Relaxed structures: SnGe

Biaxial strain was applied to SnGe in the (010) plane. Positive strain is tensile. The atoms and the rest of the lattice relaxed, so that the only stress is the imposed one.

SnGe (C2/m), +1.5% biaxial strain in the (010) plane, relaxed in PBEsol:
{"group": "C2/m", "cell": {"a": 6.222, "b": 5.548, "c": 6.101, "beta": 118.61}, "sites": [["Ge", "4i", 0.2224, 0.5, 0.192], ["Sn", "4i", 0.2272, 0, 0.2947]]}

SnGe (C2/m), +3% biaxial strain in the (010) plane, relaxed in PBEsol:
{"group": "C2/m", "cell": {"a": 6.314, "b": 5.326, "c": 6.192, "beta": 118.61}, "sites": [["Ge", "4i", 0.234, 0.5, 0.1514], ["Sn", "4i", 0.237, 0, 0.3162]]}

SnGe (C2/m), +4.5% biaxial strain in the (010) plane, relaxed in PBEsol:
{"group": "C2/m", "cell": {"a": 6.405, "b": 5.148, "c": 6.282, "beta": 118.61}, "sites": [["Ge", "4i", 0.2345, 0.5, 0.1253], ["Sn", "4i", 0.2369, 0, 0.3326]]}

SnGe (C2/m), +4.5% biaxial strain in the (010) plane, other dimensions held, relaxed in PBEsol:
{"group": "C2/m", "cell": {"a": 6.405, "b": 5.589, "c": 6.282, "beta": 118.61}, "sites": [["Ge", "4i", 0.2196, 0.5, 0.1874], ["Sn", "4i", 0.2213, 0, 0.3021]]}
